Nb2Mo3Ru3 (Cmmm)

Nb2Mo3Ru3 was derived from V5Ru3 (Cmmm) by replacing 40% of the V by Nb in an ordered pattern, then replacing V by Mo.

Method
VASP relaxed the cell in r2SCAN, with PBE PAW potentials (Nb_sv, Mo_sv, Ru_pv), a 500 eV cutoff, Gaussian smearing of 0.1 eV. A copy was also relaxed with PBEsol (VASP) and the machine-learned potential PET-OMat-S.

Computing times, on virtual CPUs of a shared Intel Xeon server
Method | k-points | One run
r2SCAN (VASP) | 7×7×9 | 2.5 min on 4 CPUs
PBEsol (VASP) | 7×7×9 | 2.1 min on 2 CPUs
PET-OMat-S | n/a | under 1 s on 1 CPU
One run is the wall time to compute the 8-atom cell from scratch, at fixed geometry with those k-points, plus any analysis of its bands, orbitals and charges, which differs between methods.

The density of states is a broadened average over interpolated bands, and can be 20% or more from the value at the Fermi level itself.

Structure
The crystal is orthorhombic (Cmmm). Its primitive cell in POSCAR format:
Nb2Mo3Ru3
1.0
3.2287 -4.4258 0
3.2287 4.4258 0
0 0 4.3352
Mo Nb Ru
3 2 3
Direct
0 0 0
0.2294 0.2294 0.5
0.7706 0.7706 0.5
0 0.5 0
0.5 0 0
0.5 0.5 0
0.7241 0.2759 0.5
0.2759 0.7241 0.5

Properties
Property | Method and value
Formation energy (eV/atom) | r2SCAN gives −0.043, PBEsol gives −0.019, PET-OMat-S gives 0.004
Volume per atom (Å³) | r2SCAN gives 15.49, PBEsol gives 15.17, PET-OMat-S gives 15.72
Bulk modulus (GPa) | PET-OMat-S gives 238
Density of states at E_F (states/eV per atom) | r2SCAN gives 0.89, PBEsol gives 0.89

It has no band gap in r2SCAN, and the states at the Fermi level are mainly Mo d and Ru d.

Stability
At 0 K, PET-OMat-S finds it unstable, with imaginary vibration in a supercell of 64 atoms (down to 65i cm⁻¹).